Crystal record: Zr2PdAl3 (R-3m)

Zr2PdAl3 was built from Zr2AuAl3 (R-3m) by replacing Au by Pd.

Method
r2SCAN: meta-GGA DFT, gave the structure
HSE06: hybrid DFT, relaxed for itself

Computing times, on virtual CPUs of a shared AMD EPYC server
Method | k-points | One run
r2SCAN | 9×9×9 | 35 s on 1 CPU
r2SCAN+SOC | 9×9×9 | 1.7 min on 1 CPU
HSE06 | 7×7×7 | 56 s on 4 CPUs
HISS | 7×7×7 | 70 s on 4 CPUs
One run is the wall time to compute the 6-atom cell from scratch, at fixed geometry with those k-points, plus any analysis of its bands, orbitals and charges, which differs between methods.

The plasma energy is the unscreened one, from the bands' slopes on the Fermi surface, which was sampled on a fine grid of its own, and not on the k-mesh. It is not the plasmon's energy, which is shifted by transitions between bands. Among metals that have been measured, Drude fits to optical data mostly come within 10% of such values for simple and noble metals. They are up to about 40% lower for transition metals and their compounds, and lower still for strongly correlated ones. The mean over directions is a root mean square. The resistivity is only the part that phonons cause in a perfect, ordered crystal, by the Boltzmann equation with harmonic phonons and no thermal expansion. In tests, half of 74 compounds measured 1.1 to 2 times r2SCAN's value, or 1.2 to 2.1 times PBEsol's, in part from their defects. A quarter measured more, carbides often several times as much, and a few about a third less than was computed. The mean over directions is the inverse of the mean conductivity, and is near a polycrystal's value. HSE06 tends to make a metal's bands too wide and its moments too large, so a GGA is often nearer to measurement.

Structure
The crystal is trigonal (R-3m). Its primitive cell in POSCAR format:
Zr2PdAl3
1.0
2.6724 1.5429 4.2046
-2.6724 1.5429 4.2046
0 -3.0858 4.2046
Al Zr Pd
3 2 1
Direct
0 0 0.5
0.5 0 0
0 0.5 0
0.3745 0.3745 0.3745
0.6255 0.6255 0.6255
0 0 0

Properties
Method | Formation energy (eV/atom) | Volume per atom (Å³) | Resistivity from phonons at 300 K (mean over directions), in μΩ cm | Drude plasma energy (mean over directions), in eV
r2SCAN | −0.749 | 17.34 | 38.8 | 3.36
HSE06 | −0.781 | 17.29 | n/a | n/a

It has no band gap in r2SCAN, and the states at the Fermi level are mainly Zr d. It has none in HSE06 or HISS either. PBEsol in a DFT program disagrees on the resistivity from phonons at 300 K (mean over directions), giving 55.9 μΩ cm.

Stability
At 0 K, r2SCAN finds no imaginary vibration in a supercell of 48 atoms.